Relaxed structures: In5N2P2Sb

Hydrostatic pressure was applied to In5N2P2Sb. The atoms and the lattice relaxed at each pressure.

In5N2P2Sb (R3m), relaxed in BEEF-vdW (VASP):
{"group": "R3m", "cell": {"a": 4.032, "c": 51.351}, "sites": [["In", "3a", 0, 0, 0.19], ["In", "3a", 0, 0, 0.4008], ["In", "3a", 0, 0, 0.6111], ["In", "3a", 0, 0, 0.8033], ["In", "3a", 0, 0, 0.998], ["N", "3a", 0, 0, 0.6533], ["N", "3a", 0, 0, 0.8466], ["P", "3a", 0, 0, 0.0484], ["P", "3a", 0, 0, 0.4508], ["Sb", "3a", 0, 0, 0.2477]]}

In5N2P2Sb (R3m), at 1 GPa, relaxed in r2SCAN (VASP):
{"group": "R3m", "cell": {"a": 3.949, "c": 50.335}, "sites": [["In", "3a", 0, 0, 0.1903], ["In", "3a", 0, 0, 0.4008], ["In", "3a", 0, 0, 0.6107], ["In", "3a", 0, 0, 0.8038], ["In", "3a", 0, 0, 0.9976], ["N", "3a", 0, 0, 0.6532], ["N", "3a", 0, 0, 0.8472], ["P", "3a", 0, 0, 0.048], ["P", "3a", 0, 0, 0.4509], ["Sb", "3a", 0, 0, 0.2475]]}

In5N2P2Sb (R3m), at 1 GPa, relaxed in PBEsol (VASP):
{"group": "R3m", "cell": {"a": 3.922, "c": 50.237}, "sites": [["In", "3a", 0, 0, 0.0025], ["In", "3a", 0, 0, 0.1961], ["In", "3a", 0, 0, 0.3891], ["In", "3a", 0, 0, 0.5991], ["In", "3a", 0, 0, 0.8098], ["N", "3a", 0, 0, 0.1527], ["N", "3a", 0, 0, 0.3467], ["P", "3a", 0, 0, 0.5492], ["P", "3a", 0, 0, 0.9521], ["Sb", "3a", 0, 0, 0.7528]]}

In5N2P2Sb (R3m), at 1 GPa, relaxed in BEEF-vdW (VASP):
{"group": "R3m", "cell": {"a": 4.008, "c": 51.125}, "sites": [["In", "3a", 0, 0, 0.1901], ["In", "3a", 0, 0, 0.4008], ["In", "3a", 0, 0, 0.611], ["In", "3a", 0, 0, 0.8034], ["In", "3a", 0, 0, 0.998], ["N", "3a", 0, 0, 0.6534], ["N", "3a", 0, 0, 0.8467], ["P", "3a", 0, 0, 0.0483], ["P", "3a", 0, 0, 0.4508], ["Sb", "3a", 0, 0, 0.2475]]}

In5N2P2Sb (R3m), at 2 GPa, relaxed in r2SCAN (VASP):
{"group": "R3m", "cell": {"a": 3.93, "c": 50.171}, "sites": [["In", "3a", 0, 0, 0.1903], ["In", "3a", 0, 0, 0.4008], ["In", "3a", 0, 0, 0.6107], ["In", "3a", 0, 0, 0.8039], ["In", "3a", 0, 0, 0.9976], ["N", "3a", 0, 0, 0.6532], ["N", "3a", 0, 0, 0.8473], ["P", "3a", 0, 0, 0.048], ["P", "3a", 0, 0, 0.4509], ["Sb", "3a", 0, 0, 0.2473]]}

In5N2P2Sb (R3m), at 2 GPa, relaxed in PBEsol (VASP):
{"group": "R3m", "cell": {"a": 3.904, "c": 50.069}, "sites": [["In", "3a", 0, 0, 0.1902], ["In", "3a", 0, 0, 0.4009], ["In", "3a", 0, 0, 0.6109], ["In", "3a", 0, 0, 0.804], ["In", "3a", 0, 0, 0.9975], ["N", "3a", 0, 0, 0.6533], ["N", "3a", 0, 0, 0.8474], ["P", "3a", 0, 0, 0.0478], ["P", "3a", 0, 0, 0.4508], ["Sb", "3a", 0, 0, 0.2471]]}

In5N2P2Sb (R3m), at 2 GPa, relaxed in BEEF-vdW (VASP):
{"group": "R3m", "cell": {"a": 3.985, "c": 50.916}, "sites": [["In", "3a", 0, 0, 0.0021], ["In", "3a", 0, 0, 0.1965], ["In", "3a", 0, 0, 0.389], ["In", "3a", 0, 0, 0.5992], ["In", "3a", 0, 0, 0.8099], ["N", "3a", 0, 0, 0.1531], ["N", "3a", 0, 0, 0.3466], ["P", "3a", 0, 0, 0.5492], ["P", "3a", 0, 0, 0.9518], ["Sb", "3a", 0, 0, 0.7526]]}

In5N2P2Sb (R3m), at 3 GPa, relaxed in r2SCAN (VASP):
{"group": "R3m", "cell": {"a": 3.913, "c": 50.019}, "sites": [["In", "3a", 0, 0, 0.1904], ["In", "3a", 0, 0, 0.4008], ["In", "3a", 0, 0, 0.6107], ["In", "3a", 0, 0, 0.8039], ["In", "3a", 0, 0, 0.9975], ["N", "3a", 0, 0, 0.6532], ["N", "3a", 0, 0, 0.8474], ["P", "3a", 0, 0, 0.0479], ["P", "3a", 0, 0, 0.4509], ["Sb", "3a", 0, 0, 0.2472]]}

In5N2P2Sb (R3m), at 3 GPa, relaxed in PBEsol (VASP):
{"group": "R3m", "cell": {"a": 3.886, "c": 49.915}, "sites": [["In", "3a", 0, 0, 0.1902], ["In", "3a", 0, 0, 0.4009], ["In", "3a", 0, 0, 0.6109], ["In", "3a", 0, 0, 0.8041], ["In", "3a", 0, 0, 0.9975], ["N", "3a", 0, 0, 0.6534], ["N", "3a", 0, 0, 0.8475], ["P", "3a", 0, 0, 0.0477], ["P", "3a", 0, 0, 0.4508], ["Sb", "3a", 0, 0, 0.247]]}

In5N2P2Sb (R3m), at 3 GPa, relaxed in BEEF-vdW (VASP):
{"group": "R3m", "cell": {"a": 3.964, "c": 50.725}, "sites": [["In", "3a", 0, 0, 0.0021], ["In", "3a", 0, 0, 0.1964], ["In", "3a", 0, 0, 0.389], ["In", "3a", 0, 0, 0.5992], ["In", "3a", 0, 0, 0.8098], ["N", "3a", 0, 0, 0.153], ["N", "3a", 0, 0, 0.3465], ["P", "3a", 0, 0, 0.5493], ["P", "3a", 0, 0, 0.9519], ["Sb", "3a", 0, 0, 0.7528]]}

In5N2P2Sb (R3m), at 4 GPa, relaxed in r2SCAN (VASP):
{"group": "R3m", "cell": {"a": 3.896, "c": 49.872}, "sites": [["In", "3a", 0, 0, 0.0025], ["In", "3a", 0, 0, 0.196], ["In", "3a", 0, 0, 0.3892], ["In", "3a", 0, 0, 0.5992], ["In", "3a", 0, 0, 0.8096], ["N", "3a", 0, 0, 0.1525], ["N", "3a", 0, 0, 0.3467], ["P", "3a", 0, 0, 0.5492], ["P", "3a", 0, 0, 0.9522], ["Sb", "3a", 0, 0, 0.7529]]}

In5N2P2Sb (R3m), at 4 GPa, relaxed in PBEsol (VASP):
{"group": "R3m", "cell": {"a": 3.869, "c": 49.772}, "sites": [["In", "3a", 0, 0, 0.1903], ["In", "3a", 0, 0, 0.4009], ["In", "3a", 0, 0, 0.6109], ["In", "3a", 0, 0, 0.8042], ["In", "3a", 0, 0, 0.9974], ["N", "3a", 0, 0, 0.6534], ["N", "3a", 0, 0, 0.8476], ["P", "3a", 0, 0, 0.0477], ["P", "3a", 0, 0, 0.4508], ["Sb", "3a", 0, 0, 0.2469]]}

In5N2P2Sb (R3m), at 4 GPa, relaxed in BEEF-vdW (VASP):
{"group": "R3m", "cell": {"a": 3.945, "c": 50.534}, "sites": [["In", "3a", 0, 0, 0.0022], ["In", "3a", 0, 0, 0.1963], ["In", "3a", 0, 0, 0.389], ["In", "3a", 0, 0, 0.5992], ["In", "3a", 0, 0, 0.8098], ["N", "3a", 0, 0, 0.1529], ["N", "3a", 0, 0, 0.3465], ["P", "3a", 0, 0, 0.5493], ["P", "3a", 0, 0, 0.952], ["Sb", "3a", 0, 0, 0.7529]]}
